Relaxed structures: SrMg2PtSi

In SrMg2PtSi, one Pt atom in 5 was replaced by Ag or Au. All runs used one cell of 25 atoms, in which the atoms and the lattice relaxed.

SrMg2PtSi (I4mm), relaxed in HSE06:
{"group": "I4mm", "cell": {"a": 4.474, "c": 11.108}, "sites": [["Mg", "4b", 0, 0.5, 0.2535], ["Pt", "2a", 0, 0, 0.6127], ["Si", "2a", 0, 0, 0.3997], ["Sr", "2a", 0, 0, 0.9987]]}

SrMg2PtSi (I4mm), relaxed in HSE03:
{"group": "I4mm", "cell": {"a": 4.476, "c": 11.116}, "sites": [["Mg", "4b", 0, 0.5, 0.2534], ["Pt", "2a", 0, 0, 0.6128], ["Si", "2a", 0, 0, 0.3999], ["Sr", "2a", 0, 0, 0.9988]]}

Ag substituting for Pt in SrMg2PtSi (I4mm), 1 in 5, relaxed in r2SCAN:
{"group": "I4", "cell": {"a": 9.971, "c": 11.277}, "sites": [["Ag", "2a", 0, 0, 0.2123], ["Mg", "4b", 0, 0.5, 0.3522], ["Mg", "8c", 0.0991, 0.2009, 0.8513], ["Mg", "8c", 0.1034, 0.2065, 0.3586], ["Pt", "8c", 0.1014, 0.6987, 0.7117], ["Si", "2a", 0, 0, 0.99], ["Si", "8c", 0.1005, 0.6999, 0.5005], ["Sr", "2a", 0, 0, 0.601], ["Sr", "8c", 0.0998, 0.698, 0.0986]]}

Ag substituting for Pt in SrMg2PtSi (I4mm), 1 in 5, relaxed in PBEsol:
{"group": "I4", "cell": {"a": 9.893, "c": 11.248}, "sites": [["Ag", "2a", 0, 0, 0.2123], ["Mg", "4b", 0, 0.5, 0.3517], ["Mg", "8c", 0.0991, 0.2008, 0.8511], ["Mg", "8c", 0.1029, 0.2056, 0.3578], ["Pt", "8c", 0.1015, 0.6989, 0.7113], ["Si", "2a", 0, 0, 0.9924], ["Si", "8c", 0.1006, 0.6998, 0.5014], ["Sr", "2a", 0, 0, 0.6014], ["Sr", "8c", 0.1002, 0.6976, 0.0988]]}

Ag substituting for Pt in SrMg2PtSi (I4mm), 1 in 5, relaxed in HSE06:
{"group": "I4", "cell": {"a": 9.984, "c": 11.304}, "sites": [["Ag", "2a", 0, 0, 0.2113], ["Mg", "4b", 0, 0.5, 0.3528], ["Mg", "8c", 0.099, 0.2013, 0.8516], ["Mg", "8c", 0.1036, 0.2072, 0.36], ["Pt", "8c", 0.1018, 0.6984, 0.7113], ["Si", "2a", 0, 0, 0.9888], ["Si", "8c", 0.1006, 0.6998, 0.5009], ["Sr", "2a", 0, 0, 0.6001], ["Sr", "8c", 0.0997, 0.6979, 0.0975]]}

Ag substituting for Pt in SrMg2PtSi (I4mm), 1 in 5, relaxed in HSE03:
{"group": "I4", "cell": {"a": 9.991, "c": 11.304}, "sites": [["Ag", "2a", 0, 0, 0.2115], ["Mg", "4b", 0, 0.5, 0.3526], ["Mg", "8c", 0.099, 0.2013, 0.8515], ["Mg", "8c", 0.1036, 0.2071, 0.3598], ["Pt", "8c", 0.1017, 0.6985, 0.7115], ["Si", "2a", 0, 0, 0.9888], ["Si", "8c", 0.1006, 0.6998, 0.501], ["Sr", "2a", 0, 0, 0.6002], ["Sr", "8c", 0.0997, 0.6979, 0.0976]]}

Au substituting for Pt in SrMg2PtSi (I4mm), 1 in 5, relaxed in r2SCAN:
{"group": "I4", "cell": {"a": 9.969, "c": 11.232}, "sites": [["Au", "2a", 0, 0, 0.2136], ["Mg", "4b", 0, 0.5, 0.3524], ["Mg", "8c", 0.0995, 0.2007, 0.8519], ["Mg", "8c", 0.1021, 0.2041, 0.3565], ["Pt", "8c", 0.1009, 0.6993, 0.7121], ["Si", "2a", 0, 0, 0.9935], ["Si", "8c", 0.1003, 0.7001, 0.5002], ["Sr", "2a", 0, 0, 0.6007], ["Sr", "8c", 0.1, 0.6984, 0.0989]]}

Au substituting for Pt in SrMg2PtSi (I4mm), 1 in 5, relaxed in PBEsol:
{"group": "I4", "cell": {"a": 9.89, "c": 11.212}, "sites": [["Au", "2a", 0, 0, 0.2128], ["Mg", "4b", 0, 0.5, 0.352], ["Mg", "8c", 0.0995, 0.2008, 0.8516], ["Mg", "8c", 0.1018, 0.2036, 0.3558], ["Pt", "8c", 0.101, 0.6993, 0.7117], ["Si", "2a", 0, 0, 0.9949], ["Si", "8c", 0.1003, 0.7, 0.5013], ["Sr", "2a", 0, 0, 0.6012], ["Sr", "8c", 0.1002, 0.698, 0.0991]]}

Au substituting for Pt in SrMg2PtSi (I4mm), 1 in 5, relaxed in HSE06:
{"group": "I4", "cell": {"a": 9.983, "c": 11.248}, "sites": [["Au", "2a", 0, 0, 0.2123], ["Mg", "4b", 0, 0.5, 0.3531], ["Mg", "8c", 0.0995, 0.201, 0.8523], ["Mg", "8c", 0.1022, 0.2044, 0.3576], ["Pt", "8c", 0.1011, 0.6991, 0.7118], ["Si", "2a", 0, 0, 0.9927], ["Si", "8c", 0.1003, 0.7001, 0.5006], ["Sr", "2a", 0, 0, 0.5998], ["Sr", "8c", 0.0999, 0.6983, 0.0977]]}

Au substituting for Pt in SrMg2PtSi (I4mm), 1 in 5, relaxed in HSE03:
{"group": "I4", "cell": {"a": 9.99, "c": 11.249}, "sites": [["Au", "2a", 0, 0, 0.2126], ["Mg", "4b", 0, 0.5, 0.3529], ["Mg", "8c", 0.0995, 0.201, 0.8522], ["Mg", "8c", 0.1022, 0.2044, 0.3574], ["Pt", "8c", 0.1011, 0.6991, 0.7119], ["Si", "2a", 0, 0, 0.9927], ["Si", "8c", 0.1003, 0.7001, 0.5007], ["Sr", "2a", 0, 0, 0.5999], ["Sr", "8c", 0.0999, 0.6983, 0.0978]]}
